Relaxed structures: NaGaCl3Br

A uniaxial stress strained NaGaCl3Br along [010]. Positive strain is tensile. Indices refer to the conventional cell of the ordered crystal (Cm). The atoms and the rest of the lattice relaxed, so that the only stress is the imposed one.

NaGaCl3Br (Cm), relaxed in r2SCAN (VASP):
{"group": "Cm", "cell": {"a": 9.867, "b": 10.104, "c": 7.209, "beta": 90.71}, "sites": [["Br", "4b", 0.278, 0.1855, 0.1796], ["Cl", "2a", 0.1024, 0.5, 0.3374], ["Cl", "2a", 0.1349, 0, 0.7716], ["Cl", "2a", 0.4521, 0.5, 0.2971], ["Cl", "2a", 0.4842, 0, 0.8355], ["Cl", "4b", 0.3004, 0.3274, 0.6849], ["Ga", "2a", 0.2908, 0, 0.9886], ["Ga", "2a", 0.2926, 0.5, 0.5029], ["Na", "2a", 0.2582, 0.5, 0.9983], ["Na", "2a", 0.335, 0, 0.4995]]}

NaGaCl3Br (Cm), relaxed in PBEsol (GPAW):
{"group": "Cm", "cell": {"a": 9.811, "b": 10.041, "c": 7.216, "beta": 90.7}, "sites": [["Br", "4b", 0.2797, 0.1877, 0.1818], ["Cl", "2a", 0.1012, 0.5, 0.3321], ["Cl", "2a", 0.1312, 0, 0.7722], ["Cl", "2a", 0.4557, 0.5, 0.2972], ["Cl", "2a", 0.4855, 0, 0.8306], ["Cl", "4b", 0.2988, 0.3249, 0.6871], ["Ga", "2a", 0.2914, 0, 0.9892], ["Ga", "2a", 0.2921, 0.5, 0.5029], ["Na", "2a", 0.2618, 0.5, 0.998], ["Na", "2a", 0.3311, 0, 0.4996]]}

NaGaCl3Br (Cm), -1.2% uniaxial strain along [010], relaxed in r2SCAN (VASP):
{"group": "Cm", "cell": {"a": 9.825, "b": 9.987, "c": 7.245, "beta": 90.72}, "sites": [["Br", "4b", 0.2777, 0.1872, 0.1778], ["Cl", "2a", 0.102, 0.5, 0.338], ["Cl", "2a", 0.1331, 0, 0.7726], ["Cl", "2a", 0.454, 0.5, 0.3004], ["Cl", "2a", 0.4846, 0, 0.835], ["Cl", "4b", 0.3002, 0.3254, 0.6842], ["Ga", "2a", 0.2907, 0, 0.9871], ["Ga", "2a", 0.2926, 0.5, 0.5033], ["Na", "2a", 0.2608, 0.5, 0.9996], ["Na", "2a", 0.3335, 0, 0.4996]]}

NaGaCl3Br (Cm), -1.2% uniaxial strain along [010], relaxed in PBEsol (GPAW):
{"group": "Cm", "cell": {"a": 9.791, "b": 9.921, "c": 7.245, "beta": 90.76}, "sites": [["Br", "4b", 0.2794, 0.1895, 0.1808], ["Cl", "2a", 0.1009, 0.5, 0.3328], ["Cl", "2a", 0.1302, 0, 0.7729], ["Cl", "2a", 0.457, 0.5, 0.2994], ["Cl", "2a", 0.4858, 0, 0.8307], ["Cl", "4b", 0.2989, 0.3228, 0.6865], ["Ga", "2a", 0.2914, 0, 0.9882], ["Ga", "2a", 0.2922, 0.5, 0.5029], ["Na", "2a", 0.2628, 0.5, 0.9983], ["Na", "2a", 0.3301, 0, 0.5001]]}

NaGaCl3Br (Cm), -2.4% uniaxial strain along [010], relaxed in r2SCAN (VASP):
{"group": "Cm", "cell": {"a": 9.784, "b": 9.865, "c": 7.286, "beta": 90.82}, "sites": [["Br", "4b", 0.2779, 0.1891, 0.1762], ["Cl", "2a", 0.1016, 0.5, 0.3387], ["Cl", "2a", 0.1309, 0, 0.7747], ["Cl", "2a", 0.4562, 0.5, 0.304], ["Cl", "2a", 0.4849, 0, 0.8342], ["Cl", "4b", 0.3002, 0.3232, 0.6834], ["Ga", "2a", 0.291, 0, 0.9859], ["Ga", "2a", 0.2928, 0.5, 0.5034], ["Na", "2a", 0.2633, 0.5, 0.9996], ["Na", "2a", 0.3302, 0, 0.5001]]}

NaGaCl3Br (Cm), -2.4% uniaxial strain along [010], relaxed in PBEsol (GPAW):
{"group": "Cm", "cell": {"a": 9.748, "b": 9.8, "c": 7.284, "beta": 90.77}, "sites": [["Br", "4b", 0.2797, 0.1915, 0.1795], ["Cl", "2a", 0.1005, 0.5, 0.3331], ["Cl", "2a", 0.128, 0, 0.7754], ["Cl", "2a", 0.4592, 0.5, 0.3025], ["Cl", "2a", 0.4861, 0, 0.83], ["Cl", "4b", 0.2988, 0.3207, 0.6853], ["Ga", "2a", 0.2914, 0, 0.9873], ["Ga", "2a", 0.2923, 0.5, 0.5026], ["Na", "2a", 0.2651, 0.5, 0.9983], ["Na", "2a", 0.3276, 0, 0.5009]]}

NaGaCl3Br (Cm), -3.6% uniaxial strain along [010], relaxed in r2SCAN (VASP):
{"group": "Cm", "cell": {"a": 9.768, "b": 9.744, "c": 7.327, "beta": 90.9}, "sites": [["Br", "4b", 0.2775, 0.1909, 0.1747], ["Cl", "2a", 0.101, 0.5, 0.3402], ["Cl", "2a", 0.1301, 0, 0.7755], ["Cl", "2a", 0.4572, 0.5, 0.3068], ["Cl", "2a", 0.4854, 0, 0.8346], ["Cl", "4b", 0.3002, 0.3211, 0.6826], ["Ga", "2a", 0.2911, 0, 0.9846], ["Ga", "2a", 0.2928, 0.5, 0.5035], ["Na", "2a", 0.2641, 0.5, 0.9997], ["Na", "2a", 0.3297, 0, 0.5002]]}

NaGaCl3Br (Cm), -3.6% uniaxial strain along [010], relaxed in PBEsol (GPAW):
{"group": "Cm", "cell": {"a": 9.706, "b": 9.68, "c": 7.329, "beta": 90.74}, "sites": [["Br", "4b", 0.2801, 0.1935, 0.1782], ["Cl", "2a", 0.1, 0.5, 0.3338], ["Cl", "2a", 0.1257, 0, 0.7785], ["Cl", "2a", 0.4615, 0.5, 0.3054], ["Cl", "2a", 0.4864, 0, 0.8292], ["Cl", "4b", 0.2987, 0.3185, 0.6839], ["Ga", "2a", 0.2915, 0, 0.9867], ["Ga", "2a", 0.2923, 0.5, 0.5022], ["Na", "2a", 0.2672, 0.5, 0.9979], ["Na", "2a", 0.3249, 0, 0.5018]]}

NaGaCl3Br (Cm), -3.6% uniaxial strain along [010], other dimensions held, relaxed in r2SCAN (VASP):
{"group": "Cm", "cell": {"a": 9.872, "b": 9.744, "c": 7.205, "beta": 90.77}, "sites": [["Br", "4b", 0.2759, 0.1906, 0.1778], ["Cl", "2a", 0.1023, 0.5, 0.3397], ["Cl", "2a", 0.1323, 0, 0.7706], ["Cl", "2a", 0.4551, 0.5, 0.3011], ["Cl", "2a", 0.4843, 0, 0.8352], ["Cl", "4b", 0.3018, 0.3214, 0.685], ["Ga", "2a", 0.2902, 0, 0.9845], ["Ga", "2a", 0.2933, 0.5, 0.5027], ["Na", "2a", 0.2612, 0.5, 0.0006], ["Na", "2a", 0.3328, 0, 0.4997]]}

NaGaCl3Br (Cm), -3.6% uniaxial strain along [010], other dimensions held, relaxed in PBEsol (GPAW):
{"group": "Cm", "cell": {"a": 9.811, "b": 9.68, "c": 7.217, "beta": 90.7}, "sites": [["Br", "4b", 0.2776, 0.1931, 0.1809], ["Cl", "2a", 0.1012, 0.5, 0.334], ["Cl", "2a", 0.1284, 0, 0.7723], ["Cl", "2a", 0.4592, 0.5, 0.3002], ["Cl", "2a", 0.4855, 0, 0.8308], ["Cl", "4b", 0.3001, 0.3187, 0.6866], ["Ga", "2a", 0.2904, 0, 0.9861], ["Ga", "2a", 0.2931, 0.5, 0.5019], ["Na", "2a", 0.2638, 0.5, 0.9987], ["Na", "2a", 0.3299, 0, 0.5009]]}
